Relaxed structures: ZnIn2TiO6

One point defect at a time was put into ZnIn2TiO6: O vacancy (3-fold site); In vacancy (site 2 of 2); O interstitial. The perfect cell has 40 atoms. Its lattice was held, and the atoms relaxed.

ZnIn2TiO6 (R3), relaxed in HSE06:
{"group": "R3", "cell": {"a": 5.306, "c": 14.242}, "sites": [["In", "3a", 0, 0, 0.2447], ["In", "3a", 0, 0, 0.7459], ["O", "9b", 0.0031, 0.3677, 0.1818], ["O", "9b", 0.05, 0.6787, 0.0222], ["Ti", "3a", 0, 0, 0.4569], ["Zn", "3a", 0, 0, 0.9756]]}

ZnIn2TiO6 (R3), relaxed in r2SCAN+D3(BJ)-ATM:
{"group": "R3", "cell": {"a": 5.303, "c": 14.128}, "sites": [["In", "3a", 0, 0, 0.2442], ["In", "3a", 0, 0, 0.7439], ["O", "9b", 0.0371, 0.3344, 0.5172], ["O", "9b", 0.0518, 0.6835, 0.0226], ["Ti", "3a", 0, 0, 0.4575], ["Zn", "3a", 0, 0, 0.97]]}

A neutral O vacancy (3-fold site) in ZnIn2TiO6 (R3), 40-atom cell, relaxed in HSE06:
39
Lattice="0 -6.1265 -4.7473 -5.3057 -3.0632 4.7473 -5.3057 3.0632 -4.7473" pbc="T T T"
Zn -5.221 -2.994 -9.072
O -3.629 -3.248 -7.376
O -6.328 -4.452 -7.316
Ti -2.704 -4.603 -6.536
Ti -5.261 -0.043 -6.539
Ti -8.015 -4.585 -6.41
In -5.314 -3.075 -5.904
O -7.145 -5.908 -5.082
O -1.794 -5.882 -5.081
O -4.207 -4.673 -5.07
O -7.229 -3.23 -5.064
O -1.973 -3.235 -5.081
O -4.494 -1.294 -5.095
O -6.877 -0.106 -5.075
O -4.63 1.369 -5.08
Zn -5.31 -6.157 -4.416
Zn -8.024 -1.568 -4.398
Zn -2.661 -1.52 -4.404
In -2.647 -4.626 -3.504
In -5.358 0.033 -3.507
In -7.545 -4.57 -3.253
O -3.67 -6.264 -2.614
O -0.696 -4.601 -2.634
O -3.691 -2.978 -2.6
O -8.949 -2.888 -2.634
O -6.251 -1.687 -2.565
O -0.992 -1.737 -2.617
O -3.386 -0.024 -2.596
Ti -5.235 -2.912 -1.632
In -5.352 -6.129 -1.169
In -7.998 -1.52 -1.136
In -2.566 -1.52 -1.12
O -4.179 -7.666 -0.355
O -4.561 -4.363 -0.348
O -6.841 -3.093 -0.309
O -4.54 -1.712 -0.317
In -5.334 -3.096 1.334
O -6.318 -1.386 2.119
O -3.391 -3.052 2.152

A neutral O vacancy (3-fold site) in ZnIn2TiO6 (R3), 40-atom cell, relaxed in PBEsol:
39
Lattice="0 -6.1299 -4.7143 -5.3086 -3.0649 4.7143 -5.3086 3.0649 -4.7143" pbc="T T T"
Zn -5.227 -3.004 -8.956
O -3.648 -3.256 -7.351
O -5.986 -1.552 -7.356
O -6.33 -4.419 -7.302
Ti -2.709 -4.605 -6.503
Ti -5.263 -0.045 -6.506
Ti -8.007 -4.589 -6.367
In -5.313 -3.076 -5.83
O -1.772 -5.868 -5.058
O -1.991 -3.227 -5.052
O -4.475 -1.282 -5.066
O -4.653 1.381 -5.056
O -4.212 -4.701 -5.04
O -9.474 -4.637 -5.05
O -7.257 -3.213 -5.047
O -6.881 -0.129 -5.048
Zn -5.312 -6.164 -4.292
Zn -8.026 -1.562 -4.293
Zn -2.663 -1.526 -4.305
In -2.65 -4.633 -3.466
In -5.362 0.03 -3.472
In -7.555 -4.569 -3.218
O -8.958 -2.859 -2.655
O -3.712 -6.281 -2.626
O -3.694 -2.957 -2.62
O -1.024 -1.753 -2.629
O -6.286 -1.706 -2.584
O -3.367 -0.041 -2.606
Ti -5.233 -2.904 -1.621
In -5.345 -6.147 -1.108
In -8.003 -1.523 -1.103
In -2.565 -1.52 -1.08
O -4.544 -4.356 -0.356
O -7.115 0.228 -0.355
O -6.846 -3.12 -0.315
O -4.559 -1.694 -0.32
In -5.339 -3.101 1.34
O -3.371 -3.067 2.102
O -6.314 -1.352 2.075

A neutral O vacancy (3-fold site) in ZnIn2TiO6 (R3), 40-atom cell, relaxed in r2SCAN:
39
Lattice="0 -6.1345 -4.7311 -5.3126 -3.0672 4.7311 -5.3126 3.0672 -4.7311" pbc="T T T"
Zn -5.233 -3.004 -9.004
O -3.643 -3.251 -7.368
O -5.998 -1.551 -7.374
O -6.33 -4.434 -7.318
Ti -2.707 -4.609 -6.52
Ti -5.269 -0.042 -6.527
Ti -8.016 -4.591 -6.391
In -5.317 -3.077 -5.867
O -1.783 -5.885 -5.068
O -4.218 -4.695 -5.054
O -9.487 -4.631 -5.069
O -7.252 -3.218 -5.06
O -1.984 -3.23 -5.062
O -4.483 -1.29 -5.081
O -6.89 -0.121 -5.061
O -4.647 1.382 -5.068
Zn -5.312 -6.172 -4.34
Zn -8.032 -1.566 -4.328
Zn -2.666 -1.526 -4.332
In -2.652 -4.634 -3.487
In -5.365 0.031 -3.494
In -7.563 -4.575 -3.242
O -8.959 -2.871 -2.652
O -3.703 -6.279 -2.626
O -3.691 -2.961 -2.617
O -6.282 -1.696 -2.582
O -1.014 -1.744 -2.629
O -3.379 -0.037 -2.606
Ti -5.249 -2.92 -1.637
In -5.352 -6.147 -1.13
In -8.008 -1.522 -1.116
In -2.574 -1.525 -1.099
O -4.551 -4.367 -0.352
O -6.857 -3.111 -0.306
O -4.56 -1.707 -0.318
O -7.128 0.223 -0.344
In -5.34 -3.1 1.331
O -3.381 -3.067 2.123
O -6.317 -1.366 2.096

A neutral O vacancy (3-fold site) in ZnIn2TiO6 (R3), 40-atom cell, relaxed in r2SCAN+D3(BJ)-ATM:
39
Lattice="0 -6.1238 -4.7093 -5.3034 -3.0619 4.7093 -5.3034 3.0619 -4.7093" pbc="T T T"
Zn -5.226 -3.001 -8.948
O -6.317 -4.416 -7.295
O -5.984 -1.55 -7.347
Ti -2.702 -4.6 -6.491
Ti -5.259 -0.042 -6.498
Ti -8 -4.583 -6.36
In -5.307 -3.07 -5.833
O -7.109 -5.897 -5.055
O -1.778 -5.872 -5.05
O -4.472 -1.285 -5.058
O -4.212 -4.69 -5.034
O -9.471 -4.629 -5.048
O -7.244 -3.21 -5.039
O -1.985 -3.224 -5.041
O -6.876 -0.125 -5.043
O -4.643 1.381 -5.049
Zn -5.301 -6.163 -4.301
Zn -8.016 -1.561 -4.286
Zn -2.662 -1.525 -4.289
In -2.648 -4.626 -3.466
In -5.356 0.031 -3.473
In -7.547 -4.566 -3.219
O -8.94 -6.304 -2.632
O -3.704 -6.27 -2.622
O -8.942 -2.865 -2.646
O -3.684 -2.948 -2.616
O -6.279 -1.696 -2.579
O -1.018 -1.742 -2.625
O -3.37 -0.039 -2.601
Ti -5.243 -2.921 -1.635
In -5.343 -6.137 -1.117
In -7.993 -1.52 -1.102
In -2.572 -1.524 -1.087
O -4.538 -4.358 -0.355
O -6.845 -3.111 -0.306
O -4.556 -1.704 -0.32
In -5.329 -3.094 1.328
O -3.367 -3.067 2.105
O -6.305 -1.356 2.078

A neutral In vacancy (site 2 of 2) in ZnIn2TiO6 (R3), 40-atom cell, spin-polarized, relaxed in HSE06:
{"group": "R3", "cell": {"a": 10.611, "c": 14.242}, "sites": [["In", "3a", 0, 0, 0.2444], ["In", "9b", 0.0029, 0.5001, 0.7449], ["In", "9b", 0.165, 0.8311, 0.5742], ["O", "9b", 0.0028, 0.8172, 0.1847], ["O", "9b", 0.0044, 0.146, 0.3571], ["O", "9b", 0.0102, 0.6495, 0.3593], ["O", "9b", 0.0185, 0.3495, 0.8489], ["O", "9b", 0.0195, 0.2162, 0.6882], ["O", "9b", 0.0231, 0.8498, 0.8578], ["O", "9b", 0.1663, 0.148, 0.5176], ["O", "9b", 0.1727, 0.4773, 0.688], ["Ti", "3a", 0, 0, 0.4576], ["Ti", "9b", 0.006, 0.5076, 0.4607], ["Zn", "3a", 0, 0, 0.9434], ["Zn", "9b", 0.0076, 0.5085, 0.9688]]}

A neutral In vacancy (site 2 of 2) in ZnIn2TiO6 (R3), 40-atom cell, spin-polarized, relaxed in PBEsol:
{"group": "R3", "cell": {"a": 10.617, "c": 14.143}, "sites": [["In", "3a", 0, 0, 0.2393], ["In", "9b", 0.002, 0.5024, 0.2426], ["In", "9b", 0.0051, 0.5029, 0.7437], ["O", "9b", 0.0002, 0.3144, 0.1839], ["O", "9b", 0.0013, 0.8137, 0.1839], ["O", "9b", 0.0041, 0.1461, 0.3554], ["O", "9b", 0.0136, 0.6955, 0.6921], ["O", "9b", 0.0207, 0.8514, 0.86], ["O", "9b", 0.0212, 0.2179, 0.6903], ["O", "9b", 0.1673, 0.1473, 0.5171], ["O", "9b", 0.1773, 0.0264, 0.0203], ["Ti", "3a", 0, 0, 0.4576], ["Ti", "9b", 0.0142, 0.5088, 0.4593], ["Zn", "3a", 0, 0, 0.9466], ["Zn", "9b", 0.0029, 0.5005, 0.969]]}

A neutral In vacancy (site 2 of 2) in ZnIn2TiO6 (R3), 40-atom cell, spin-polarized, relaxed in r2SCAN:
{"group": "R3", "cell": {"a": 10.625, "c": 14.193}, "sites": [["In", "3a", 0, 0, 0.2431], ["In", "9b", 0.0006, 0.5024, 0.2411], ["In", "9b", 0.0032, 0.501, 0.7446], ["O", "9b", 0.0022, 0.816, 0.1844], ["O", "9b", 0.0053, 0.147, 0.3566], ["O", "9b", 0.0117, 0.651, 0.3586], ["O", "9b", 0.0186, 0.3508, 0.8496], ["O", "9b", 0.0202, 0.2173, 0.6886], ["O", "9b", 0.0217, 0.8512, 0.8584], ["O", "9b", 0.1676, 0.1473, 0.5181], ["O", "9b", 0.1764, 0.4825, 0.6872], ["Ti", "3a", 0, 0, 0.4578], ["Ti", "9b", 0.0087, 0.5082, 0.4605], ["Zn", "3a", 0, 0, 0.9442], ["Zn", "9b", 0.0048, 0.5047, 0.9694]]}

A neutral In vacancy (site 2 of 2) in ZnIn2TiO6 (R3), 40-atom cell, spin-polarized, relaxed in r2SCAN+D3(BJ)-ATM:
{"group": "R3", "cell": {"a": 10.607, "c": 14.128}, "sites": [["In", "3a", 0, 0, 0.2429], ["In", "9b", 0.0006, 0.5021, 0.2408], ["In", "9b", 0.0031, 0.501, 0.744], ["O", "9b", 0.0025, 0.8158, 0.1848], ["O", "9b", 0.006, 0.1474, 0.3568], ["O", "9b", 0.0119, 0.6511, 0.3587], ["O", "9b", 0.0189, 0.3515, 0.85], ["O", "9b", 0.0197, 0.2163, 0.6889], ["O", "9b", 0.0218, 0.8516, 0.8585], ["O", "9b", 0.168, 0.1471, 0.5187], ["O", "9b", 0.1768, 0.4826, 0.6873], ["Ti", "3a", 0, 0, 0.458], ["Ti", "9b", 0.0087, 0.5084, 0.4605], ["Zn", "3a", 0, 0, 0.9449], ["Zn", "9b", 0.0044, 0.5045, 0.968]]}

A neutral O interstitial in ZnIn2TiO6 (R3), 40-atom cell, relaxed in HSE06:
41
Lattice="0 -6.1265 -4.7473 -5.3057 -3.0632 4.7473 -5.3057 3.0632 -4.7473" pbc="T T T"
Zn -5.309 -3.084 -9.084
O -3.623 -3.255 -7.359
O -6.003 -1.647 -7.303
Ti -7.96 -4.584 -6.489
Ti -2.628 -4.59 -6.522
Ti -5.313 -0.041 -6.476
In -5.317 -3.109 -5.866
O -1.98 -3.265 -5.165
O -7.174 -5.881 -5.057
O -9.525 -4.653 -5.061
O -4.187 -4.655 -5.05
O -4.518 -1.321 -5.076
O -1.837 -5.878 -5.026
O -7.259 -3.242 -5.039
O -4.532 1.324 -4.963
Zn -2.668 -1.527 -4.494
Zn -7.927 -1.514 -4.392
Zn -5.355 -6.042 -4.315
In -8.005 -4.598 -3.477
In -2.633 -4.579 -3.469
In -5.272 -0.012 -3.451
O -1.074 -2.294 -3.171
O -6.28 -7.451 -2.62
O -3.621 -6.272 -2.568
O -6.032 -4.586 -2.604
O -3.666 -2.926 -2.567
O -6.298 -1.69 -2.634
O -8.629 0.031 -2.617
O -3.314 -0.038 -2.58
O -6.295 1.635 -2.574
O -8.946 -2.931 -2.541
Ti -5.331 -3.065 -1.794
In -5.3 -6.096 -1.08
In -7.965 -1.52 -1.121
In -2.712 -1.492 -1.053
O -1.537 -3.086 -0.364
O -4.649 -1.604 -0.362
O -4.465 -4.311 -0.314
O -6.824 -3.112 -0.32
In -5.224 -2.905 1.195
O -6.025 -4.362 2.54

A neutral O interstitial in ZnIn2TiO6 (R3), 40-atom cell, relaxed in PBEsol:
41
Lattice="0 -6.1299 -4.7143 -5.3086 -3.0649 4.7143 -5.3086 3.0649 -4.7143" pbc="T T T"
Zn -5.314 -3.084 -8.968
O -3.647 -3.273 -7.334
O -5.985 -1.663 -7.277
Ti -7.971 -4.581 -6.456
Ti -2.631 -4.602 -6.494
Ti -5.312 -0.04 -6.437
In -5.324 -3.114 -5.797
O -2.006 -3.252 -5.134
O -7.159 -5.871 -5.026
O -1.822 -5.87 -5
O -9.533 -4.676 -5.034
O -4.188 -4.684 -5.029
O -7.286 -3.233 -5.01
O -4.51 -1.314 -5.047
O -4.549 1.334 -4.926
Zn -2.688 -1.52 -4.397
Zn -7.931 -1.517 -4.288
Zn -5.355 -6.045 -4.229
In -8.012 -4.602 -3.441
In -2.633 -4.579 -3.436
In -5.278 -0.011 -3.411
O -1.069 -2.306 -3.179
O -6.282 -7.431 -2.622
O -3.652 -6.282 -2.577
O -6.018 -4.6 -2.609
O -3.661 -2.898 -2.579
O -6.323 -1.701 -2.64
O -3.287 -0.066 -2.598
O -8.609 0.015 -2.624
O -6.301 1.662 -2.584
O -8.94 -2.902 -2.544
Ti -5.331 -3.067 -1.795
In -7.963 -1.521 -1.077
In -5.309 -6.093 -1.033
In -2.713 -1.499 -1.011
O -1.536 -3.112 -0.361
O -4.676 -1.589 -0.378
O -4.443 -4.298 -0.321
O -6.824 -3.139 -0.317
In -5.223 -2.904 1.193
O -6.034 -4.368 2.533

A neutral O interstitial in ZnIn2TiO6 (R3), 40-atom cell, relaxed in r2SCAN:
41
Lattice="0 -6.1345 -4.7311 -5.3126 -3.0672 4.7311 -5.3126 3.0672 -4.7311" pbc="T T T"
Zn -5.318 -3.09 -9.015
O -3.645 -3.266 -7.35
O -6 -1.658 -7.295
Ti -7.975 -4.588 -6.476
Ti -2.632 -4.601 -6.51
Ti -5.318 -0.043 -6.458
In -5.326 -3.116 -5.83
O -1.999 -3.257 -5.15
O -4.515 -1.32 -5.062
O -7.168 -5.884 -5.041
O -1.828 -5.882 -5.009
O -9.543 -4.673 -5.046
O -4.197 -4.68 -5.04
O -7.282 -3.237 -5.024
O -4.541 1.333 -4.938
Zn -2.685 -1.523 -4.425
Zn -5.358 -6.055 -4.259
Zn -7.937 -1.518 -4.321
In -8.016 -4.606 -3.462
In -2.637 -4.584 -3.456
In -5.281 -0.011 -3.432
O -1.075 -2.29 -3.186
O -6.284 -7.447 -2.626
O -3.647 -6.283 -2.578
O -6.03 -4.603 -2.61
O -3.665 -2.908 -2.584
O -6.323 -1.696 -2.642
O -3.3 -0.058 -2.597
O -8.628 0.017 -2.626
O -6.303 1.656 -2.585
O -8.95 -2.914 -2.55
Ti -5.336 -3.069 -1.797
In -5.311 -6.101 -1.055
In -7.972 -1.522 -1.098
In -2.712 -1.499 -1.035
O -1.54 -3.107 -0.36
O -4.666 -1.597 -0.37
O -4.451 -4.31 -0.321
O -6.835 -3.132 -0.319
In -5.232 -2.914 1.189
O -6.033 -4.36 2.551

A neutral O interstitial in ZnIn2TiO6 (R3), 40-atom cell, relaxed in r2SCAN+D3(BJ)-ATM:
41
Lattice="0 -6.1238 -4.7093 -5.3034 -3.0619 4.7093 -5.3034 3.0619 -4.7093" pbc="T T T"
Zn -5.308 -3.086 -8.959
O -3.645 -3.264 -7.324
O -5.986 -1.657 -7.266
Ti -2.629 -4.594 -6.481
Ti -7.964 -4.578 -6.447
Ti -5.306 -0.042 -6.425
In -5.318 -3.111 -5.797
O -2.002 -3.247 -5.129
O -7.152 -5.871 -5.02
O -1.822 -5.868 -4.989
O -4.189 -4.678 -5.022
O -7.274 -3.229 -5.004
O -4.507 -1.318 -5.04
O -4.534 1.329 -4.914
Zn -2.686 -1.517 -4.383
Zn -7.925 -1.516 -4.28
Zn -5.348 -6.045 -4.224
In -8.003 -4.599 -3.441
In -2.632 -4.575 -3.436
In -5.273 -0.012 -3.409
O -1.067 -2.286 -3.177
O -6.273 -7.429 -2.619
O -3.648 -6.273 -2.575
O -6.016 -4.597 -2.604
O -3.656 -2.895 -2.584
O -6.317 -1.696 -2.636
O -3.287 -0.065 -2.595
O -8.608 0.014 -2.621
O -6.293 1.659 -2.581
O -8.931 -2.902 -2.546
Ti -5.324 -3.064 -1.79
In -7.956 -1.519 -1.085
In -5.305 -6.089 -1.04
In -2.706 -1.497 -1.023
O -1.538 -3.106 -0.359
O -4.661 -1.592 -0.375
O -4.224 -7.73 -0.317
O -4.438 -4.299 -0.326
O -6.822 -3.131 -0.318
In -5.222 -2.908 1.186
O -6.021 -4.353 2.54
